Relaxed structures: Ga4AlP4Sb

In Ga4AlP4Sb, a fraction x of the P atoms was replaced by N. Every composition used one cell of 10 atoms with 4 of these sites, and the atoms and the lattice relaxed.

Ga4AlP4Sb (Imm2), relaxed in r2SCAN (our DFT code):
{"group": "Imm2", "cell": {"a": 3.95, "b": 19.805, "c": 5.583}, "sites": [["Al", "2a", 0, 0, 0.9552], ["Ga", "4d", 0, 0.2002, 0.0095], ["Ga", "4d", 0, 0.3899, 0.0105], ["P", "4d", 0, 0.1052, 0.7494], ["P", "4d", 0, 0.2959, 0.7518], ["Sb", "2b", 0, 0.5, 0.7524]]}

Ga4AlP4Sb (Imm2), relaxed in r2SCAN-L (VASP):
{"group": "Imm2", "cell": {"a": 3.953, "b": 19.803, "c": 5.587}, "sites": [["Al", "2a", 0, 0, 0.9543], ["Ga", "4d", 0, 0.1999, 0.0101], ["Ga", "4d", 0, 0.3899, 0.0105], ["P", "4d", 0, 0.1049, 0.7495], ["P", "4d", 0, 0.2957, 0.7522], ["Sb", "2b", 0, 0.5, 0.7509]]}

Ga4AlP3NSb (Cm), relaxed in PBEsol (our DFT code):
{"group": "Cm", "cell": {"a": 19.834, "b": 3.786, "c": 5.354, "beta": 105.57}, "sites": [["Al", "2a", 0.0194, 0, 0.0953], ["Ga", "2a", 0.1088, 0.5, 0.539], ["Ga", "2a", 0.1852, 0, 0.1916], ["Ga", "2a", 0.3004, 0.5, 0.8047], ["Ga", "2a", 0.3877, 0, 0.3875], ["N", "2a", 0.1059, 0, 0.35], ["P", "2a", 0.1963, 0.5, 0.9406], ["P", "2a", 0.289, 0, 0.5396], ["P", "2a", 0.4028, 0.5, 0.1515], ["Sb", "2a", 0.0043, 0.5, 0.7503]]}

Ga4AlP3NSb (Cm), relaxed in HSE06 (our DFT code):
{"group": "Cm", "cell": {"a": 19.882, "b": 3.824, "c": 5.352, "beta": 105.52}, "sites": [["Al", "2a", 0.0194, 0, 0.0886], ["Ga", "2a", 0.1077, 0.5, 0.5435], ["Ga", "2a", 0.185, 0, 0.1925], ["Ga", "2a", 0.3009, 0.5, 0.8041], ["Ga", "2a", 0.3885, 0, 0.3867], ["N", "2a", 0.1051, 0, 0.347], ["P", "2a", 0.1967, 0.5, 0.9411], ["P", "2a", 0.2895, 0, 0.5397], ["P", "2a", 0.4032, 0.5, 0.1523], ["Sb", "2a", 0.004, 0.5, 0.7544]]}

Ga4AlP2N2Sb (Imm2), relaxed in PBEsol (our DFT code):
{"group": "Imm2", "cell": {"a": 3.611, "b": 18.163, "c": 5.246}, "sites": [["Al", "2a", 0, 0, 0.111], ["Ga", "4d", 0, 0.1827, 0.014], ["Ga", "4d", 0, 0.3903, 0.9393], ["N", "4d", 0, 0.0976, 0.2489], ["P", "4d", 0, 0.2962, 0.242], ["Sb", "2b", 0, 0.5, 0.2506]]}

Ga4AlP2N2Sb (Imm2), relaxed in r2SCAN-L (VASP):
{"group": "Imm2", "cell": {"a": 3.637, "b": 18.174, "c": 5.272}, "sites": [["Al", "2a", 0, 0, 0.1057], ["Ga", "4d", 0, 0.1834, 0.0148], ["Ga", "4d", 0, 0.3906, 0.9407], ["N", "4d", 0, 0.097, 0.2473], ["P", "4d", 0, 0.2966, 0.2435], ["Sb", "2b", 0, 0.5, 0.2519]]}

Ga4AlP2N2Sb (Imm2), relaxed in HSE06 (our DFT code):
{"group": "Imm2", "cell": {"a": 3.622, "b": 18.194, "c": 5.261}, "sites": [["Al", "2a", 0, 0, 0.8898], ["Ga", "4d", 0, 0.1826, 0.9853], ["Ga", "4d", 0, 0.391, 0.0607], ["N", "4d", 0, 0.0973, 0.7519], ["P", "4d", 0, 0.2968, 0.7582], ["Sb", "2b", 0, 0.5, 0.748]]}

Ga4AlPN3Sb (Cm), relaxed in PBEsol (our DFT code):
{"group": "Cm", "cell": {"a": 18.403, "b": 3.445, "c": 5.011, "beta": 105.55}, "sites": [["Al", "2a", 0.4996, 0.5, 0.8613], ["Ga", "2a", 0.1103, 0.5, 0.6563], ["Ga", "2a", 0.1995, 0, 0.1578], ["Ga", "2a", 0.314, 0.5, 0.8627], ["Ga", "2a", 0.3756, 0, 0.4268], ["N", "2a", 0.1046, 0, 0.8549], ["N", "2a", 0.2993, 0, 0.063], ["N", "2a", 0.3929, 0.5, 0.6539], ["P", "2a", 0.2104, 0.5, 0.4678], ["Sb", "2a", 0.4938, 0, 0.2454]]}

Ga4AlPN3Sb (Cm), relaxed in HSE06 (our DFT code):
{"group": "Cm", "cell": {"a": 18.403, "b": 3.452, "c": 5.024, "beta": 105.59}, "sites": [["Al", "2a", 0.0006, 0, 0.1359], ["Ga", "2a", 0.1237, 0.5, 0.5739], ["Ga", "2a", 0.186, 0, 0.1383], ["Ga", "2a", 0.3004, 0.5, 0.8427], ["Ga", "2a", 0.3902, 0, 0.3428], ["N", "2a", 0.1068, 0, 0.3466], ["N", "2a", 0.2004, 0.5, 0.9365], ["N", "2a", 0.3958, 0.5, 0.1453], ["P", "2a", 0.2902, 0, 0.5323], ["Sb", "2a", 0.0058, 0.5, 0.7557]]}

Ga4AlN4Sb (Imm2), relaxed in PBEsol (our DFT code):
{"group": "Imm2", "cell": {"a": 3.164, "b": 17.704, "c": 4.811}, "sites": [["Al", "2a", 0, 0, 0.2034], ["Ga", "4d", 0, 0.2013, 0.9744], ["Ga", "4d", 0, 0.3722, 0.9649], ["N", "4d", 0, 0.1159, 0.2334], ["N", "4d", 0, 0.2902, 0.2322], ["Sb", "2b", 0, 0.5, 0.2366]]}

Ga4AlN4Sb (Imm2), relaxed in r2SCAN-L (VASP):
{"group": "Imm2", "cell": {"a": 3.192, "b": 17.705, "c": 4.83}, "sites": [["Al", "2a", 0, 0, 0.1966], ["Ga", "4d", 0, 0.2012, 0.9747], ["Ga", "4d", 0, 0.3728, 0.9657], ["N", "4d", 0, 0.1152, 0.2346], ["N", "4d", 0, 0.2902, 0.233], ["Sb", "2b", 0, 0.5, 0.2374]]}

Ga4AlN4Sb (Imm2), relaxed in HSE06 (our DFT code):
{"group": "Imm2", "cell": {"a": 3.164, "b": 17.692, "c": 4.82}, "sites": [["Al", "2a", 0, 0, 0.2015], ["Ga", "4d", 0, 0.2013, 0.9745], ["Ga", "4d", 0, 0.3723, 0.9645], ["N", "4d", 0, 0.1161, 0.2348], ["N", "4d", 0, 0.2904, 0.232], ["Sb", "2b", 0, 0.5, 0.2369]]}
